Relaxed structures: SiO2

Films of SiO2 with (100) faces were cut to different thicknesses. Each has the bulk's composition, and bare surfaces. The in-plane lattice was held at the bulk's, and all atoms relaxed.

The (100) surface of SiO2 (P41212), 5.1 Å film, relaxed in PBE (Quantum ESPRESSO):
12
Lattice="5.0819 0 0 0 7.0952 0 0 0 17.1553" pbc="T T F"
O 3.688 0.303 7.543
O 0.471 2.317 7.511
O 3.012 3.004 7.511
O 1.147 5.018 7.543
Si 4.068 1.863 7.984
Si 1.527 3.458 7.985
Si 1.014 5.411 9.171
Si 3.555 7.006 9.171
O 3.935 1.471 9.612
O 1.394 3.851 9.612
O 4.611 5.865 9.644
O 2.07 6.552 9.644

The (100) surface of SiO2 (P41212), 7.6 Å film, relaxed in PBE (Quantum ESPRESSO):
18
Lattice="5.0819 0 0 0 7.0952 0 0 0 19.7013" pbc="T T F"
O 0.542 2.253 7.551
O 3.083 3.068 7.551
Si 4.198 2.162 8.329
Si 1.657 3.159 8.329
O 3.654 0.641 8.472
O 1.113 4.68 8.472
O 1.918 2.573 9.851
O 4.458 2.748 9.851
Si 0.672 5.445 9.851
O 4.134 5.623 9.85
O 1.593 6.793 9.851
Si 3.213 6.972 9.851
O 3.654 0.641 11.229
O 1.113 4.68 11.229
Si 4.198 2.162 11.372
Si 1.657 3.159 11.372
O 0.542 2.253 12.15
O 3.083 3.068 12.15

The (100) surface of SiO2 (P41212), 10.2 Å film, relaxed in PBE (Quantum ESPRESSO):
24
Lattice="5.0819 0 0 0 7.0952 0 0 0 22.2472" pbc="T T F"
O 3.381 0.401 6.413
O 0.238 2.387 6.826
Si 3.882 1.567 7.267
O 2.873 2.972 7.397
Si 1.343 3.284 7.48
O 0.92 4.561 8.317
O 4.176 1.308 8.909
O 2.303 6.547 9.467
Si 1.173 5.421 9.714
Si 3.704 0.146 9.931
O 4.837 6.082 10.115
O 1.642 4.349 10.837
O 3.439 0.802 11.41
O 0.245 2.534 12.132
Si 1.378 3.694 12.316
Si 3.909 1.873 12.533
O 2.779 2.999 12.78
O 0.906 4.855 13.338
O 4.162 1.013 13.931
Si 3.739 6.832 14.767
O 2.209 6.519 14.85
Si 1.2 5.114 14.98
O 4.844 5.934 15.421
O 1.701 3.949 15.835

The (100) surface of SiO2 (P41212), 12.7 Å film, relaxed in PBE (Quantum ESPRESSO):
30
Lattice="5.0819 0 0 0 7.0952 0 0 0 24.7931" pbc="T T F"
O 3.532 0.218 6.567
O 0.353 2.222 6.982
O 2.979 2.877 7.312
Si 3.958 1.452 7.368
Si 1.459 3.209 7.472
O 1.081 4.573 8.18
O 4.098 1.292 9.04
Si 1.13 5.351 9.646
O 2.19 6.568 9.618
O 4.725 5.9 9.944
Si 3.672 0.05 9.992
O 1.548 4.197 10.711
O 3.604 0.586 11.536
O 0.409 2.341 12.215
Si 1.479 3.565 12.213
Si 4.02 1.756 12.58
O 2.95 2.98 12.579
O 1.063 4.735 13.257
O 4.089 1.124 14.083
Si 1.131 5.271 14.801
O 2.185 6.517 14.849
Si 3.671 7.065 15.147
O 4.731 5.849 15.175
O 1.557 4.029 15.753
O 3.621 0.748 16.613
Si 4 2.112 17.321
Si 1.417 3.869 17.425
O 0.438 2.445 17.482
O 2.894 3.099 17.811
O 0.991 5.103 18.226
